Crystal record: ScNbAlGaSb2 (Cm)

ScNbAlGaSb2 was modelled from ScNbGa2Sb2 (Amm2; itself made from ZrGe2 by substitution) by replacing 50% of the Ga by Al in an ordered pattern.

How was it computed?
We optimised the atoms and lattice with plane-wave PBEsol in VASP, keeping the symmetry. We then ran r2SCAN (VASP) on the result. For comparison we relaxed it with the machine-learned potential MACE-MPA-0.

Computing times, on virtual CPUs of a shared server
Method | k-points | One run
PBEsol (VASP) | 5×5×4 | 6.2 min on 2 CPUs
r2SCAN (VASP) | 5×5×4 | 4.2 min on 8 CPUs
MACE-MPA-0 | n/a | under 1 s on 1 CPU
One run is the wall time to compute the 12-atom cell from scratch, at fixed geometry with those k-points, plus any analysis of its bands, orbitals and charges, which differs between methods.

The density of states is a broadened average over interpolated bands, and can be 20% or more from the value at the Fermi level itself.

Where are the atoms?
The crystal is monoclinic (Cm). Its primitive cell in POSCAR format:
ScNbAlGaSb2
1.0
3.9511 -3.9411 0.0001
-3.9511 -3.9411 0.0001
0 1.9709 -7.4504
Sc Ga Al Nb Sb
2 2 2 2 4
Direct
0.8027 0.2936 0.1936
0.2936 0.8027 0.1936
0.7825 0.7825 0.1532
0.1242 0.1242 0.4939
0.2941 0.2941 0.1552
0.6228 0.6228 0.494
0.9455 0.9455 0.7776
0.4436 0.4436 0.7764
0.9731 0.472 0.8893
0.472 0.9731 0.8893
0.6232 0.1226 0.492
0.1226 0.6232 0.492

What does the calculation predict?
Method | Formation energy (eV/atom) | Volume per atom (Å³) | Bulk modulus (GPa) | Density of states within 0.4 eV of E_F (states/eV per atom)
PBEsol | −0.343 | 19.34 | n/a | 0.43
MACE-MPA-0 | −0.292 | 20.01 | 88 | n/a
r2SCAN | n/a | n/a | n/a | 0.36

It has no band gap in PBEsol, and the states at the Fermi level are mainly Nb d and Sc d.

What is known of its stability?
At 0 K, MACE-MPA-0 finds no imaginary vibration in a supercell of 48 atoms.